Relaxed structures: KTaO3

In KTaO3, one Ta atom in 6 was replaced by Ge, Zr or Hf. All runs used one cell of 30 atoms, in which the atoms and the lattice relaxed.

KTaO3 (C2/m), relaxed in HSE06:
{"group": "C2/m", "cell": {"a": 10.605, "b": 3.822, "c": 7.609, "beta": 99.7}, "sites": [["K", "4i", 0.1199, 0, 0.3983], ["O", "4i", 0.0556, 0.5, 0.1571], ["O", "4i", 0.1475, 0.5, 0.6716], ["O", "4i", 0.1733, 0, 0.9545], ["Ta", "4i", 0.1237, 0.5, 0.9015]]}

KTaO3 (C2/m), relaxed in PBEsol:
{"group": "C2/m", "cell": {"a": 10.549, "b": 3.818, "c": 7.543, "beta": 99.9}, "sites": [["K", "4i", 0.1199, 0, 0.3982], ["O", "4i", 0.0576, 0.5, 0.1591], ["O", "4i", 0.147, 0.5, 0.6669], ["O", "4i", 0.1729, 0, 0.9538], ["Ta", "4i", 0.1234, 0.5, 0.9003]]}

KTaO3 (C2/m), relaxed in r2SCAN:
{"group": "C2/m", "cell": {"a": 10.515, "b": 3.828, "c": 7.603, "beta": 100.4}, "sites": [["K", "4i", 0.1194, 0, 0.4001], ["O", "4i", 0.0585, 0.5, 0.1585], ["O", "4i", 0.1456, 0.5, 0.6683], ["O", "4i", 0.172, 0, 0.953], ["Ta", "4i", 0.1229, 0.5, 0.8995]]}

Ge substituting for Ta in KTaO3 (C2/m), 1 in 6, spin-polarized, relaxed in HSE06:
30
Lattice="1.2584 0 -7.4519 5.2534 -5.7228 -0.0092 -5.2534 -5.7228 0.0092" pbc="T T T"
O -0.572 -7.627 -7.14
O 4.585 -5.723 -7.097
O -0.572 -3.818 -7.14
Ge -0.157 -5.723 -6.985
Ta -0.147 -9.514 -6.707
Ta -0.147 -1.932 -6.707
O 1.681 -9.557 -6.263
O 1.532 -5.723 -6.291
O 1.681 -1.888 -6.263
O -0.669 -5.723 -5.183
O -0.688 -9.539 -4.975
O -0.688 -1.907 -4.975
K 1.991 -7.621 -4.536
K 1.991 -3.824 -4.536
K -3.249 -5.723 -4.43
K 4.375 -5.723 -2.961
K -0.706 -7.678 -2.926
K -0.706 -3.767 -2.926
O 1.995 -9.523 -2.452
O 1.995 -1.922 -2.452
O 1.765 -5.723 -2.4
O -0.363 -9.612 -1.157
O -0.363 -1.833 -1.157
O -0.512 -5.723 -1.141
Ta 1.474 -9.545 -0.718
Ta 1.474 -1.901 -0.718
Ta 1.39 -5.723 -0.625
O 1.87 -7.636 -0.314
O -3.254 -5.723 -0.291
O 1.87 -3.81 -0.314

Ge substituting for Ta in KTaO3 (C2/m), 1 in 6, spin-polarized, relaxed in PBEsol:
30
Lattice="1.2372 0 -7.3746 5.2259 -5.7251 0.0013 -5.2259 -5.7251 -0.0013" pbc="T T T"
O -0.597 -7.632 -7.077
O -0.597 -3.818 -7.077
O 4.525 -5.725 -6.991
Ge -0.189 -5.725 -6.861
Ta -0.181 -9.513 -6.629
Ta -0.181 -1.937 -6.629
O 1.65 -9.544 -6.181
O 1.548 -5.725 -6.186
O 1.65 -1.906 -6.181
O -0.519 -5.725 -5.064
O -0.737 -9.52 -4.893
O -0.737 -1.93 -4.893
K 1.937 -7.628 -4.465
K -3.083 -5.725 -4.474
K 1.937 -3.822 -4.465
K 4.426 -5.725 -2.976
K -0.723 -7.683 -2.887
K -0.723 -3.768 -2.887
O 1.97 -9.557 -2.467
O 1.97 -1.893 -2.467
O 1.8 -5.725 -2.408
O -0.393 -9.631 -1.162
O -0.393 -1.82 -1.162
O -0.505 -5.725 -1.118
Ta 1.447 -9.555 -0.721
Ta 1.447 -1.895 -0.721
Ta 1.396 -5.725 -0.638
O 1.845 -7.643 -0.333
O -3.273 -5.725 -0.275
O 1.845 -3.807 -0.333

Ge substituting for Ta in KTaO3 (C2/m), 1 in 6, spin-polarized, relaxed in r2SCAN:
30
Lattice="1.2853 0 -7.4334 5.2059 -5.7335 -0.0362 -5.2059 -5.7335 0.0362" pbc="T T T"
O -0.523 -7.639 -7.112
O 4.575 -5.734 -7.067
O -0.523 -3.828 -7.112
Ge -0.128 -5.734 -6.935
Ta -0.117 -9.527 -6.667
Ta -0.117 -1.94 -6.667
O 1.578 -5.734 -6.253
O 1.713 -9.569 -6.239
O 1.713 -1.898 -6.239
O -0.541 -5.734 -5.131
O -0.662 -9.535 -4.931
O -0.662 -1.932 -4.931
K 1.969 -7.634 -4.506
K 1.969 -3.833 -4.506
K -3.115 -5.734 -4.427
K 4.398 -5.734 -3.022
K -0.683 -7.688 -2.918
K -0.683 -3.779 -2.918
O 1.968 -9.558 -2.482
O 1.968 -1.909 -2.482
O 1.772 -5.734 -2.424
O -0.389 -9.639 -1.16
O -0.389 -1.828 -1.16
O -0.52 -5.734 -1.131
Ta 1.449 -9.567 -0.74
Ta 1.449 -1.9 -0.74
Ta 1.382 -5.734 -0.649
O 1.836 -7.654 -0.343
O -3.246 -5.734 -0.267
O 1.836 -3.813 -0.343

Zr substituting for Ta in KTaO3 (C2/m), 1 in 6, spin-polarized, relaxed in HSE06:
30
Lattice="1.2614 0 -7.4446 5.4037 -5.7911 0.0137 -5.4037 -5.7911 -0.0137" pbc="T T T"
O 4.76 -5.791 -7.174
O -0.768 -7.78 -7.1
O -0.768 -3.802 -7.1
Ta -0.211 -9.635 -6.737
Ta -0.211 -1.947 -6.737
Zr -0.354 -5.791 -6.634
O 1.697 -5.791 -6.425
O 1.616 -9.59 -6.262
O 1.616 -1.992 -6.262
O -0.787 -9.723 -5.025
O -0.787 -1.859 -5.025
O -0.667 -5.791 -4.796
K 2.053 -7.712 -4.486
K -3.33 -5.791 -4.514
K 2.053 -3.87 -4.486
K 4.67 -5.791 -2.961
K -0.814 -7.727 -2.931
K -0.814 -3.855 -2.931
O 2.039 -5.791 -2.53
O 2.017 -9.702 -2.432
O 2.017 -1.88 -2.432
O -0.377 -9.633 -1.178
O -0.377 -1.95 -1.178
O -0.254 -5.791 -1.042
Ta 1.638 -5.791 -0.772
Ta 1.454 -9.644 -0.714
Ta 1.454 -1.938 -0.714
O 1.969 -7.712 -0.398
O 1.969 -3.87 -0.398
O -3.581 -5.791 -0.294

Zr substituting for Ta in KTaO3 (C2/m), 1 in 6, spin-polarized, relaxed in PBEsol:
30
Lattice="1.2536 0 -7.3733 5.3681 -5.7833 0.0133 -5.3681 -5.7833 -0.0133" pbc="T T T"
O 4.724 -5.783 -7.087
O -0.751 -7.769 -7.031
O -0.751 -3.798 -7.031
Ta -0.208 -9.626 -6.661
Ta -0.208 -1.94 -6.661
Zr -0.325 -5.783 -6.574
O 1.689 -5.783 -6.329
O 1.626 -9.588 -6.188
O 1.626 -1.979 -6.188
O -0.781 -9.704 -4.935
O -0.781 -1.863 -4.935
O -0.66 -5.783 -4.722
K 2.038 -7.699 -4.45
K -3.304 -5.783 -4.471
K 2.038 -3.867 -4.45
K -0.807 -7.735 -2.904
K 4.628 -5.783 -2.923
K -0.807 -3.831 -2.904
O 2.021 -5.783 -2.525
O 2.007 -9.676 -2.448
O 2.007 -1.891 -2.448
O -0.39 -9.629 -1.178
O -0.39 -1.938 -1.178
O -0.281 -5.783 -1.094
Ta 1.6 -5.783 -0.757
Ta 1.449 -9.633 -0.716
Ta 1.449 -1.934 -0.716
O 1.945 -7.703 -0.39
O 1.945 -3.864 -0.39
O -3.545 -5.783 -0.313

Zr substituting for Ta in KTaO3 (C2/m), 1 in 6, spin-polarized, relaxed in r2SCAN:
30
Lattice="1.2881 0 -7.4301 5.3596 -5.8002 -0.0132 -5.3596 -5.8002 0.0132" pbc="T T T"
O 4.761 -5.8 -7.16
O -0.714 -7.794 -7.071
O -0.714 -3.806 -7.071
Ta -0.172 -9.652 -6.701
Ta -0.172 -1.948 -6.701
Zr -0.302 -5.8 -6.607
O 1.738 -5.8 -6.39
O 1.659 -9.611 -6.244
O 1.659 -1.989 -6.244
O -0.745 -9.733 -4.979
O -0.745 -1.868 -4.979
O -0.617 -5.8 -4.756
K 2.046 -7.723 -4.471
K -3.285 -5.8 -4.479
K 2.046 -3.877 -4.471
K 4.659 -5.8 -2.98
K -0.786 -7.749 -2.928
K -0.786 -3.851 -2.928
O 1.998 -9.714 -2.462
O 2.031 -5.8 -2.547
O 1.998 -1.887 -2.462
O -0.394 -9.652 -1.18
O -0.394 -1.948 -1.18
O -0.272 -5.8 -1.072
Ta 1.616 -5.8 -0.786
Ta 1.442 -9.659 -0.735
Ta 1.442 -1.941 -0.735
O 1.939 -7.725 -0.416
O 1.939 -3.875 -0.416
O -3.555 -5.8 -0.296

Hf substituting for Ta in KTaO3 (C2/m), 1 in 6, spin-polarized, relaxed in HSE06:
30
Lattice="1.2641 0 -7.4527 5.3941 -5.786 0.0101 -5.3941 -5.786 -0.0101" pbc="T T T"
O 4.752 -5.786 -7.18
O -0.752 -7.767 -7.104
O -0.752 -3.805 -7.104
Ta -0.204 -9.625 -6.74
Hf -0.349 -5.786 -6.651
Ta -0.204 -1.947 -6.74
O 1.683 -5.786 -6.438
O 1.623 -9.583 -6.27
O 1.623 -1.989 -6.27
O -0.782 -9.713 -5.028
O -0.782 -1.859 -5.028
O -0.667 -5.786 -4.803
K 2.044 -7.699 -4.494
K -3.311 -5.786 -4.515
K 2.044 -3.873 -4.494
K 4.664 -5.786 -2.971
K -0.809 -7.716 -2.945
K -0.809 -3.856 -2.945
O 2.029 -5.786 -2.527
O 2.014 -9.691 -2.433
O 2.014 -1.881 -2.433
O -0.377 -9.628 -1.178
O -0.377 -1.944 -1.178
O -0.264 -5.786 -1.043
Ta 1.633 -5.786 -0.768
Ta 1.453 -9.635 -0.716
Ta 1.453 -1.937 -0.716
O 1.966 -7.707 -0.396
O 1.966 -3.865 -0.396
O -3.559 -5.786 -0.289

Hf substituting for Ta in KTaO3 (C2/m), 1 in 6, spin-polarized, relaxed in PBEsol:
30
Lattice="1.2572 0 -7.3812 5.356 -5.7759 0.0086 -5.356 -5.7759 -0.0086" pbc="T T T"
O 4.716 -5.776 -7.089
O -0.732 -7.75 -7.036
O -0.732 -3.801 -7.036
Ta -0.2 -9.611 -6.663
Ta -0.2 -1.94 -6.663
Hf -0.316 -5.776 -6.594
O 1.675 -5.776 -6.338
O 1.633 -9.578 -6.194
O 1.633 -1.974 -6.194
O -0.775 -9.685 -4.937
O -0.775 -1.866 -4.937
O -0.656 -5.776 -4.737
K 2.029 -7.686 -4.457
K -3.279 -5.776 -4.474
K 2.029 -3.866 -4.457
K -0.802 -7.722 -2.914
K 4.624 -5.776 -2.936
K -0.802 -3.83 -2.914
O 2.001 -9.662 -2.451
O 2.016 -5.776 -2.523
O 2.001 -1.89 -2.451
O -0.392 -9.621 -1.177
O -0.392 -1.931 -1.177
O -0.29 -5.776 -1.094
Ta 1.593 -5.776 -0.758
Ta 1.446 -9.621 -0.718
Ta 1.446 -1.931 -0.718
O 1.94 -7.695 -0.388
O 1.94 -3.857 -0.388
O -3.524 -5.776 -0.307

Hf substituting for Ta in KTaO3 (C2/m), 1 in 6, spin-polarized, relaxed in r2SCAN:
30
Lattice="1.2864 0 -7.4329 5.3484 -5.7914 -0.0138 -5.3484 -5.7914 0.0138" pbc="T T T"
O 4.748 -5.791 -7.157
O -0.699 -7.773 -7.07
O -0.699 -3.81 -7.07
Ta -0.169 -9.635 -6.7
Ta -0.169 -1.948 -6.7
Hf -0.302 -5.791 -6.622
O 1.713 -5.791 -6.399
O 1.662 -9.598 -6.246
O 1.662 -1.985 -6.246
O -0.744 -9.717 -4.979
O -0.744 -1.865 -4.979
O -0.625 -5.791 -4.77
K 2.035 -7.705 -4.477
K -3.268 -5.791 -4.481
K 2.035 -3.877 -4.477
K 4.649 -5.791 -2.984
K -0.781 -7.735 -2.94
K -0.781 -3.848 -2.94
O 1.996 -9.698 -2.462
O 2.02 -5.791 -2.542
O 1.996 -1.885 -2.462
O -0.393 -9.642 -1.179
O -0.393 -1.941 -1.179
O -0.285 -5.791 -1.072
Ta 1.607 -5.791 -0.781
Ta 1.442 -9.645 -0.735
Ta 1.442 -1.937 -0.735
O 1.936 -7.715 -0.41
O 1.936 -3.867 -0.41
O -3.53 -5.791 -0.29
